Crystal record: PbTiN2 (Ima2)

PbTiN2 was built from SnGeN2 (Ima2) by replacing Sn by Pb, then replacing Ge by Ti.

Method
PBEsol: plane-wave DFT, gave the structure
PBE0: hybrid DFT, at the PBEsol geometry
PET-OMat-S: machine-learned potential, relaxed for itself

Computing times, on virtual CPUs of a shared Intel Xeon (Granite Rapids) server
Method | k-points | One run
PBEsol | 6×6×6 | 64 s on 1 CPU
PBE0 | 4×4×4 | 3.3 min on 1 CPU
PET-OMat-S | n/a | under 1 s on 1 CPU
One run is the wall time to compute the 8-atom cell from scratch, at fixed geometry with those k-points, plus any analysis of its bands, orbitals and charges, which differs between methods.

The PBE0 k-mesh misses a band edge, which was reached by a step of 0.12 eV along the PBEsol bands. Spin-orbit coupling is left out of the properties listed below, though the crystal holds Pb. A static permittivity above about 25 can be sensitive to the pseudopotential for Ti. Programs then differ by 10 to 40%, and two that agree can share an error.

Structure
The crystal is orthorhombic (Ima2). Its primitive cell in JSON:
{"lattice_angstrom": [[-2.9569, 4.0142, 2.6368], [2.9569, -4.0142, 2.6368], [2.9569, 4.0142, -2.6368]], "species": ["N", "N", "N", "N", "Ti", "Ti", "Pb", "Pb"], "fractional": [[0.0493, 0.1503, 0.399], [0.7513, 0.6503, 0.601], [0.3864, 0.8864, 0.5], [0.3864, 0.3864, 0.0], [0.3915, 0.5096, 0.382], [0.1276, 0.0096, 0.618], [0.8162, 0.4537, 0.8625], [0.5912, 0.9537, 0.1375]]}

Properties
Property | PBEsol | PBE0 | PET-OMat-S
Band gap (eV) | 1.80 | 3.23 | n/a
Formation energy (eV/atom) | −0.658 | n/a | −0.645
Volume per atom (Å³) | 15.65 | n/a | 16.28
Mean static permittivity | 29.8 | n/a | n/a

In PBEsol the gap is indirect; the valence edge is mainly N p and Pb s; the conduction edge is mainly Pb p and Ti d.

Stability
At 0 K, PBEsol finds no imaginary vibration at the zone centre.